Relaxed structures: PbSnS2

In PbSnS2, one S atom in 14 (6-fold site) was replaced by N, Br or Sb. All runs used one cell of 28 atoms, in which the atoms and the lattice relaxed.

PbSnS2 (R3m), relaxed in r2SCAN+rVV10:
{"group": "R3m", "cell": {"a": 4.025, "c": 22.38}, "sites": [["Pb", "3a", 0, 0, 0.0007], ["S", "3a", 0, 0, 0.2266], ["S", "3a", 0, 0, 0.4035], ["Sn", "3a", 0, 0, 0.8293]]}

PbSnS2 (R3m), relaxed in rVV10:
{"group": "R3m", "cell": {"a": 4.107, "c": 22.45}, "sites": [["Pb", "3a", 0, 0, 0.9993], ["S", "3a", 0, 0, 0.2281], ["S", "3a", 0, 0, 0.4037], ["Sn", "3a", 0, 0, 0.8288]]}

N substituting for S (6-fold site) in PbSnS2 (R3m), 1 in 14, relaxed in r2SCAN+rVV10:
{"group": "R3", "cell": {"a": 10.431, "c": 22.54}, "sites": [["N", "3a", 0, 0, 0.1838], ["Pb", "3a", 0, 0, 0.5683], ["Pb", "9b", 0.045, 0.2152, 0.2311], ["Pb", "9b", 0.1468, 0.7209, 0.5722], ["S", "3a", 0, 0, 0.3483], ["S", "9b", 0.0501, 0.239, 0.0082], ["S", "9b", 0.0538, 0.2388, 0.8334], ["S", "9b", 0.1302, 0.6997, 0.3487], ["S", "9b", 0.1425, 0.7108, 0.1641], ["Sn", "3a", 0, 0, 0.7461], ["Sn", "9b", 0.0521, 0.2413, 0.4092], ["Sn", "9b", 0.1541, 0.7132, 0.7441]]}

N substituting for S (6-fold site) in PbSnS2 (R3m), 1 in 14, relaxed in rVV10:
{"group": "R3", "cell": {"a": 10.687, "c": 22.468}, "sites": [["N", "3a", 0, 0, 0.1758], ["Pb", "3a", 0, 0, 0.5721], ["Pb", "9b", 0.0435, 0.2132, 0.2303], ["Pb", "9b", 0.146, 0.7201, 0.5748], ["S", "3a", 0, 0, 0.3454], ["S", "9b", 0.049, 0.2379, 0.0085], ["S", "9b", 0.0531, 0.2393, 0.8336], ["S", "9b", 0.1308, 0.7001, 0.3459], ["S", "9b", 0.1433, 0.7126, 0.1657], ["Sn", "3a", 0, 0, 0.7451], ["Sn", "9b", 0.0534, 0.2414, 0.4085], ["Sn", "9b", 0.1541, 0.7133, 0.7465]]}

Br substituting for S (6-fold site) in PbSnS2 (R3m), 1 in 14, relaxed in r2SCAN+rVV10:
{"group": "R3", "cell": {"a": 10.637, "c": 22.606}, "sites": [["Br", "3a", 0, 0, 0.8296], ["Pb", "3a", 0, 0, 0.4305], ["Pb", "9b", 0.0495, 0.8085, 0.0991], ["Pb", "9b", 0.1232, 0.4065, 0.4202], ["S", "3a", 0, 0, 0.654], ["S", "9b", 0.0494, 0.811, 0.3225], ["S", "9b", 0.0497, 0.8101, 0.5009], ["S", "9b", 0.1388, 0.424, 0.6572], ["S", "9b", 0.1431, 0.4266, 0.8336], ["Sn", "3a", 0, 0, 0.2572], ["Sn", "9b", 0.0487, 0.8045, 0.9279], ["Sn", "9b", 0.1426, 0.4314, 0.2548]]}

Br substituting for S (6-fold site) in PbSnS2 (R3m), 1 in 14, relaxed in rVV10:
{"group": "R3", "cell": {"a": 10.859, "c": 22.67}, "sites": [["Br", "3a", 0, 0, 0.1677], ["Pb", "3a", 0, 0, 0.5713], ["Pb", "9b", 0.0491, 0.2574, 0.2476], ["Pb", "9b", 0.1423, 0.7162, 0.5691], ["S", "3a", 0, 0, 0.3435], ["S", "9b", 0.0474, 0.2414, 0.0085], ["S", "9b", 0.05, 0.2394, 0.8325], ["S", "9b", 0.1427, 0.716, 0.166], ["S", "9b", 0.1456, 0.7179, 0.3426], ["Sn", "3a", 0, 0, 0.7436], ["Sn", "9b", 0.0437, 0.2349, 0.4124], ["Sn", "9b", 0.1362, 0.7155, 0.7394]]}

Sb substituting for S (6-fold site) in PbSnS2 (R3m), 1 in 14, relaxed in r2SCAN+rVV10:
{"group": "R3", "cell": {"a": 10.639, "c": 22.581}, "sites": [["Pb", "3a", 0, 0, 0.4328], ["Pb", "9b", 0.046, 0.8077, 0.0975], ["Pb", "9b", 0.1212, 0.3993, 0.4264], ["S", "3a", 0, 0, 0.6524], ["S", "9b", 0.0352, 0.7993, 0.3202], ["S", "9b", 0.0425, 0.81, 0.5031], ["S", "9b", 0.1446, 0.4326, 0.8334], ["S", "9b", 0.1508, 0.4331, 0.6547], ["Sb", "3a", 0, 0, 0.8248], ["Sn", "3a", 0, 0, 0.2572], ["Sn", "9b", 0.0495, 0.8172, 0.9248], ["Sn", "9b", 0.1466, 0.429, 0.2575]]}

Sb substituting for S (6-fold site) in PbSnS2 (R3m), 1 in 14, relaxed in rVV10:
{"group": "R3", "cell": {"a": 10.881, "c": 22.664}, "sites": [["Pb", "3a", 0, 0, 0.2832], ["Pb", "9b", 0.0552, 0.2684, 0.9562], ["Pb", "9b", 0.1404, 0.711, 0.2843], ["S", "3a", 0, 0, 0.0599], ["S", "9b", 0.044, 0.2336, 0.5472], ["S", "9b", 0.0505, 0.234, 0.7246], ["S", "9b", 0.1326, 0.7032, 0.0591], ["S", "9b", 0.1436, 0.7094, 0.8784], ["Sb", "3a", 0, 0, 0.8919], ["Sn", "3a", 0, 0, 0.4572], ["Sn", "9b", 0.0499, 0.2364, 0.1235], ["Sn", "9b", 0.149, 0.7157, 0.4559]]}
